Relaxed structures: PdNi5PtGe4

In PdNi5PtGe4, one Ge atom in 12 (8-fold site) was replaced by Al or In. All runs used one cell of 33 atoms, in which the atoms and the lattice relaxed.

PdNi5PtGe4 (P3m1), relaxed in HSE06:
{"group": "P3m1", "cell": {"a": 3.928, "c": 11.004}, "sites": [["Ge", "1b", "1/3", "2/3", 0.2124], ["Ge", "1b", "1/3", "2/3", 0.7665], ["Ge", "1c", "2/3", "1/3", 0.0054], ["Ge", "1c", "2/3", "1/3", 0.4449], ["Ni", "1a", 0, 0, 0.1187], ["Ni", "1a", 0, 0, 0.3575], ["Ni", "1a", 0, 0, 0.8995], ["Ni", "1c", "2/3", "1/3", 0.2319], ["Ni", "1c", "2/3", "1/3", 0.7912], ["Pd", "1b", "1/3", "2/3", 0.5138], ["Pt", "1a", 0, 0, 0.6582]]}

PdNi5PtGe4 (P3m1), relaxed in HSE12s:
{"group": "P3m1", "cell": {"a": 3.912, "c": 10.99}, "sites": [["Ge", "1b", "1/3", "2/3", 0.2326], ["Ge", "1b", "1/3", "2/3", 0.7873], ["Ge", "1c", "2/3", "1/3", 0.5556], ["Ge", "1c", "2/3", "1/3", 0.9945], ["Ni", "1a", 0, 0, 0.1006], ["Ni", "1a", 0, 0, 0.6426], ["Ni", "1a", 0, 0, 0.8816], ["Ni", "1c", "2/3", "1/3", 0.209], ["Ni", "1c", "2/3", "1/3", 0.768], ["Pd", "1b", "1/3", "2/3", 0.4862], ["Pt", "1a", 0, 0, 0.3421]]}

Al substituting for Ge (8-fold site) in PdNi5PtGe4 (P3m1), 1 in 12, relaxed in r2SCAN:
{"group": "P31m", "cell": {"a": 6.804, "c": 11.115}, "sites": [["Al", "1a", 0, 0, 0.0082], ["Ge", "1a", 0, 0, 0.4425], ["Ge", "2b", "1/3", "2/3", 0.0055], ["Ge", "2b", "1/3", "2/3", 0.44], ["Ge", "3c", 0, 0.3301, 0.2034], ["Ge", "3c", 0, 0.3315, 0.7684], ["Ni", "1a", 0, 0, 0.2322], ["Ni", "1a", 0, 0, 0.7964], ["Ni", "2b", "1/3", "2/3", 0.2302], ["Ni", "2b", "1/3", "2/3", 0.7952], ["Ni", "3c", 0, 0.6625, 0.1185], ["Ni", "3c", 0, 0.6633, 0.9011], ["Ni", "3c", 0, 0.6676, 0.3551], ["Pd", "3c", 0, 0.334, 0.5173], ["Pt", "3c", 0, 0.6664, 0.6626]]}

Al substituting for Ge (8-fold site) in PdNi5PtGe4 (P3m1), 1 in 12, relaxed in PBEsol:
{"group": "P31m", "cell": {"a": 6.852, "c": 10.734}, "sites": [["Al", "1a", 0, 0, 0.0057], ["Ge", "1a", 0, 0, 0.4514], ["Ge", "2b", "1/3", "2/3", 0.004], ["Ge", "2b", "1/3", "2/3", 0.448], ["Ge", "3c", 0, 0.3304, 0.2091], ["Ge", "3c", 0, 0.3314, 0.774], ["Ni", "1a", 0, 0, 0.2342], ["Ni", "1a", 0, 0, 0.7859], ["Ni", "2b", "1/3", "2/3", 0.2314], ["Ni", "2b", "1/3", "2/3", 0.7855], ["Ni", "3c", 0, 0.6629, 0.896], ["Ni", "3c", 0, 0.6631, 0.1205], ["Ni", "3c", 0, 0.6673, 0.3609], ["Pd", "3c", 0, 0.3342, 0.5135], ["Pt", "3c", 0, 0.6668, 0.6543]]}

Al substituting for Ge (8-fold site) in PdNi5PtGe4 (P3m1), 1 in 12, relaxed in HSE06:
{"group": "P31m", "cell": {"a": 6.807, "c": 10.978}, "sites": [["Al", "1a", 0, 0, 0.0057], ["Ge", "1a", 0, 0, 0.4493], ["Ge", "2b", "1/3", "2/3", 0.0038], ["Ge", "2b", "1/3", "2/3", 0.4462], ["Ge", "3c", 0, 0.3301, 0.2068], ["Ge", "3c", 0, 0.3316, 0.7724], ["Ni", "1a", 0, 0, 0.2358], ["Ni", "1a", 0, 0, 0.7893], ["Ni", "2b", "1/3", "2/3", 0.2343], ["Ni", "2b", "1/3", "2/3", 0.7868], ["Ni", "3c", 0, 0.6613, 0.8974], ["Ni", "3c", 0, 0.6616, 0.1189], ["Ni", "3c", 0, 0.668, 0.3596], ["Pd", "3c", 0, 0.3345, 0.5135], ["Pt", "3c", 0, 0.6678, 0.6574]]}

Al substituting for Ge (8-fold site) in PdNi5PtGe4 (P3m1), 1 in 12, relaxed in HSE12s:
{"group": "P31m", "cell": {"a": 6.78, "c": 10.965}, "sites": [["Al", "1a", 0, 0, 0.0058], ["Ge", "1a", 0, 0, 0.4499], ["Ge", "2b", "1/3", "2/3", 0.0038], ["Ge", "2b", "1/3", "2/3", 0.4457], ["Ge", "3c", 0, 0.3299, 0.2073], ["Ge", "3c", 0, 0.3316, 0.7732], ["Ni", "1a", 0, 0, 0.2368], ["Ni", "1a", 0, 0, 0.7892], ["Ni", "2b", "1/3", "2/3", 0.2345], ["Ni", "2b", "1/3", "2/3", 0.7857], ["Ni", "3c", 0, 0.6604, 0.8973], ["Ni", "3c", 0, 0.6616, 0.1185], ["Ni", "3c", 0, 0.6681, 0.3594], ["Pd", "3c", 0, 0.335, 0.5134], ["Pt", "3c", 0, 0.6685, 0.6572]]}

In substituting for Ge (8-fold site) in PdNi5PtGe4 (P3m1), 1 in 12, relaxed in r2SCAN:
{"group": "P31m", "cell": {"a": 6.83, "c": 11.163}, "sites": [["Ge", "1a", 0, 0, 0.4478], ["Ge", "2b", "1/3", "2/3", 0.0049], ["Ge", "2b", "1/3", "2/3", 0.4405], ["Ge", "3c", 0, 0.3291, 0.2096], ["Ge", "3c", 0, 0.3325, 0.7653], ["In", "1a", 0, 0, 0.005], ["Ni", "1a", 0, 0, 0.2395], ["Ni", "1a", 0, 0, 0.7833], ["Ni", "2b", "1/3", "2/3", 0.2317], ["Ni", "2b", "1/3", "2/3", 0.7914], ["Ni", "3c", 0, 0.6453, 0.8996], ["Ni", "3c", 0, 0.6533, 0.1211], ["Ni", "3c", 0, 0.6684, 0.3565], ["Pd", "3c", 0, 0.3355, 0.5166], ["Pt", "3c", 0, 0.6668, 0.6605]]}

In substituting for Ge (8-fold site) in PdNi5PtGe4 (P3m1), 1 in 12, relaxed in PBEsol:
{"group": "P31m", "cell": {"a": 6.877, "c": 10.776}, "sites": [["Ge", "1a", 0, 0, 0.4599], ["Ge", "2b", "1/3", "2/3", 0.0034], ["Ge", "2b", "1/3", "2/3", 0.4476], ["Ge", "3c", 0, 0.3291, 0.2154], ["Ge", "3c", 0, 0.3318, 0.7707], ["In", "1a", 0, 0, 0.0044], ["Ni", "1a", 0, 0, 0.2439], ["Ni", "1a", 0, 0, 0.7742], ["Ni", "2b", "1/3", "2/3", 0.2319], ["Ni", "2b", "1/3", "2/3", 0.7821], ["Ni", "3c", 0, 0.6476, 0.8943], ["Ni", "3c", 0, 0.6541, 0.1226], ["Ni", "3c", 0, 0.6681, 0.3619], ["Pd", "3c", 0, 0.3364, 0.5122], ["Pt", "3c", 0, 0.6674, 0.6521]]}

In substituting for Ge (8-fold site) in PdNi5PtGe4 (P3m1), 1 in 12, relaxed in HSE06:
{"group": "P31m", "cell": {"a": 6.836, "c": 11.015}, "sites": [["Ge", "1a", 0, 0, 0.4579], ["Ge", "2b", "1/3", "2/3", 0.0032], ["Ge", "2b", "1/3", "2/3", 0.4466], ["Ge", "3c", 0, 0.3288, 0.2134], ["Ge", "3c", 0, 0.3322, 0.7689], ["In", "1a", 0, 0, 0.0043], ["Ni", "1a", 0, 0, 0.2452], ["Ni", "1a", 0, 0, 0.7771], ["Ni", "2b", "1/3", "2/3", 0.236], ["Ni", "2b", "1/3", "2/3", 0.7813], ["Ni", "3c", 0, 0.6421, 0.8956], ["Ni", "3c", 0, 0.6512, 0.1212], ["Ni", "3c", 0, 0.6697, 0.3612], ["Pd", "3c", 0, 0.3371, 0.5123], ["Pt", "3c", 0, 0.6693, 0.6546]]}

In substituting for Ge (8-fold site) in PdNi5PtGe4 (P3m1), 1 in 12, relaxed in HSE12s:
{"group": "P31m", "cell": {"a": 6.812, "c": 10.995}, "sites": [["Ge", "1a", 0, 0, 0.4602], ["Ge", "2b", "1/3", "2/3", 0.0032], ["Ge", "2b", "1/3", "2/3", 0.4459], ["Ge", "3c", 0, 0.3284, 0.2141], ["Ge", "3c", 0, 0.3325, 0.7697], ["In", "1a", 0, 0, 0.0046], ["Ni", "1a", 0, 0, 0.2473], ["Ni", "1a", 0, 0, 0.777], ["Ni", "2b", "1/3", "2/3", 0.2361], ["Ni", "2b", "1/3", "2/3", 0.7787], ["Ni", "3c", 0, 0.6393, 0.8956], ["Ni", "3c", 0, 0.651, 0.1211], ["Ni", "3c", 0, 0.6702, 0.3614], ["Pd", "3c", 0, 0.3384, 0.5119], ["Pt", "3c", 0, 0.6713, 0.654]]}
